Relaxed structures: AlB3N4

In AlB3N4, every Al atom was replaced by Sc, In or Sb. Each began in the structure of AlB3N4, and the atoms and the lattice relaxed within its symmetry.

SbB3N4 (Pmm2), held on the lattice of AlB3N4, relaxed in PBE+D3(BJ) (VASP):
{"group": "Pmm2", "cell": {"a": 2.639, "b": 6.643, "c": 4.705}, "sites": [["B", "1a", 0, 0, 0.9402], ["B", "1c", 0.5, 0, 0.4421], ["B", "1d", 0.5, 0.5, 0.577], ["N", "1a", 0, 0, 0.2749], ["N", "1b", 0, 0.5, 0.651], ["N", "1c", 0.5, 0, 0.7708], ["N", "1d", 0.5, 0.5, 0.3048], ["Sb", "1b", 0, 0.5, 0.0393]]}
